CaLaPtCu (P3m1)

This crystal was derived from CaLaIrCu (P3m1) by replacing Ir by Pt.

How was it computed?
Structure relaxed by r2SCAN in a DFT program. Relaxed separately: the hybrid HSE06.

Computing times, on virtual CPUs of a shared AMD EPYC server
Method | k-points | One run
r2SCAN | 9×9×7 | 56 s on 1 CPU
r2SCAN+SOC | 9×9×7 | 79 s on 1 CPU
HSE06 | 7×7×6 | 34 s on 4 CPUs
HSE03+SOC | 7×7×6 | 2 min on 12 CPUs
One run is the wall time to compute the 4-atom cell from scratch, at fixed geometry with those k-points, plus any analysis of its bands, orbitals and charges, which differs between methods.

The plasma energy is the unscreened one, from the bands' slopes on the Fermi surface, which was sampled on a fine grid of its own, and not on the k-mesh. It is not the plasmon's energy, which is shifted by transitions between bands. Among metals that have been measured, Drude fits to optical data mostly come within 10% of such values for simple and noble metals. They are up to about 40% lower for transition metals and their compounds, and lower still for strongly correlated ones. The mean over directions is a root mean square, and can be far from the value in any one direction: here the values in the basal plane and along c differ by a factor of up to 1.5. Spin-orbit coupling can matter with Pt: in tests on metals with 5d elements, it lowered the plasma energy by 5% typically and 17% at most. The resistivity is only the part that phonons cause in a perfect, ordered crystal, by the Boltzmann equation with harmonic phonons and no thermal expansion. In tests, half of 74 compounds measured 1.1 to 2 times r2SCAN's value, or 1.2 to 2.1 times PBEsol's, in part from their defects. A quarter measured more, carbides often several times as much, and a few about a third less than was computed. Spin-orbit coupling is left out, and can matter with Pt: in tests with Ta, W, Re, Ir and Pt, leaving it out put the resistivity 4 to 36% low. The mean over directions is the inverse of the mean conductivity, and is near a polycrystal's value. HSE06 tends to make a metal's bands too wide and its moments too large, so a GGA is often nearer to measurement.

Where are the atoms?
{"space_group": "P3m1 (No. 156)", "abc_angstrom": [4.757, 4.757, 5.14], "angles": [90, 90, 120], "sites": [["Ca", "1b", 0.3333, 0.6667, 0.0025], ["Cu", "1a", 0, 0, 0.7475], ["La", "1c", 0.6667, 0.3333, 0.4758], ["Pt", "1a", 0, 0, 0.2365]]}

What does the calculation predict?
Property | Method and value
Formation energy (eV/atom) | r2SCAN gives −0.633, HSE06 gives −0.640
Volume per atom (Å³) | r2SCAN gives 25.18, HSE06 gives 25.71
Resistivity from phonons at 300 K (mean over directions), in μΩ cm | r2SCAN gives 40.5
Drude plasma energy (mean over directions), in eV | r2SCAN gives 3.15

It has no band gap in r2SCAN. It has none in HSE06 or HSE03+SOC either.

What is known of its stability?
At 0 K, r2SCAN finds no imaginary vibration in a supercell of 72 atoms.